Relaxed structures: HfZr4CN4

A uniaxial stress strained HfZr4CN4 along [0001]. Positive strain is tensile. Indices refer to the conventional cell of the ordered crystal (R-3m). The atoms and the rest of the lattice relaxed, so that the only stress is the imposed one.

HfZr4CN4 (R-3m), +1.5% uniaxial strain along [0001], relaxed in LDA (VASP):
{"group": "R-3m", "cell": {"a": 3.198, "c": 39.942}, "sites": [["C", "3a", 0, 0, 0], ["Hf", "3b", 0, 0, 0.5], ["N", "6c", 0, 0, 0.1984], ["N", "6c", 0, 0, 0.4015], ["Zr", "6c", 0, 0, 0.1009], ["Zr", "6c", 0, 0, 0.2998]]}

HfZr4CN4 (R-3m), +3% uniaxial strain along [0001], relaxed in LDA (VASP):
{"group": "R-3m", "cell": {"a": 3.185, "c": 40.532}, "sites": [["C", "3a", 0, 0, 0], ["Hf", "3b", 0, 0, 0.5], ["N", "6c", 0, 0, 0.1983], ["N", "6c", 0, 0, 0.4014], ["Zr", "6c", 0, 0, 0.1008], ["Zr", "6c", 0, 0, 0.2999]]}

HfZr4CN4 (R-3m), +4.5% uniaxial strain along [0001], relaxed in LDA (VASP):
{"group": "R-3m", "cell": {"a": 3.173, "c": 41.122}, "sites": [["C", "3a", 0, 0, 0], ["Hf", "3b", 0, 0, 0.5], ["N", "6c", 0, 0, 0.1983], ["N", "6c", 0, 0, 0.4013], ["Zr", "6c", 0, 0, 0.1008], ["Zr", "6c", 0, 0, 0.3]]}

HfZr4CN4 (R-3m), +4.5% uniaxial strain along [0001], other dimensions held, relaxed in LDA (VASP):
{"group": "R-3m", "cell": {"a": 3.212, "c": 41.122}, "sites": [["C", "3a", 0, 0, 0], ["Hf", "3b", 0, 0, 0.5], ["N", "6c", 0, 0, 0.1982], ["N", "6c", 0, 0, 0.4014], ["Zr", "6c", 0, 0, 0.1008], ["Zr", "6c", 0, 0, 0.3]]}
